Monoclinic Nb2WCu2Al4 from first principles

Nb2WCu2Al4 was built from Ti3Cu2Al4 (C2/m) by replacing Ti by W, then replacing 66.7% of the W by Nb in an ordered pattern.

How was it computed?
r2SCAN: meta-GGA DFT (VASP), gave the structure
PBEsol: plane-wave DFT (GPAW), relaxed for itself
SevenNet-l3i5: machine-learned potential, relaxed for itself

Computing times, on virtual CPUs of a shared AMD EPYC server
Method | k-points | One run
r2SCAN (VASP) | 9×9×5 | not given
PBEsol (GPAW) | 9×9×5 | 3.2 min on 8 CPUs
SevenNet-l3i5 | n/a | under 1 s on 1 CPU
One run is the wall time to compute the 9-atom cell from scratch, at fixed geometry with those k-points, plus any analysis of its bands, orbitals and charges, which differs between methods.

The density of states is a broadened average over interpolated bands, and can be 20% or more from the value at the Fermi level itself.

Where are the atoms?
{"space_group": "Cm (No. 8)", "abc_angstrom": [9.423, 4.21, 7.93], "angles": [90, 121.18, 90], "sites": [["Al", "2a", 0.0943, 0, 0.4201], ["Al", "2a", 0.9321, 0, 0.6064], ["Al", "2a", 0.2585, 0, 0.9142], ["Al", "2a", 0.6878, 0, 0.0351], ["Nb", "2a", 0.9778, 0, 0.0145], ["Nb", "2a", 0.3496, 0, 0.3154], ["W", "2a", 0.6638, 0, 0.6661], ["Cu", "2a", 0.3954, 0, 0.7256], ["Cu", "2a", 0.6406, 0, 0.3027]]}

What is known of its stability?
At 0 K, SevenNet-l3i5 finds no imaginary vibration in a supercell of 72 atoms.

What does the calculation predict?
Property | r2SCAN | PBEsol | SevenNet-l3i5
Formation energy (eV/atom) | −0.167 | −0.132 | −0.203
Volume per atom (Å³) | 14.95 | 14.84 | 15.38
Bulk modulus (GPa) | n/a | n/a | 148
Density of states within 0.4 eV of E_F (states/eV per atom) | 0.57 | 0.62 | n/a

It has no band gap in r2SCAN, and the states at the Fermi level are mainly Nb d and W d.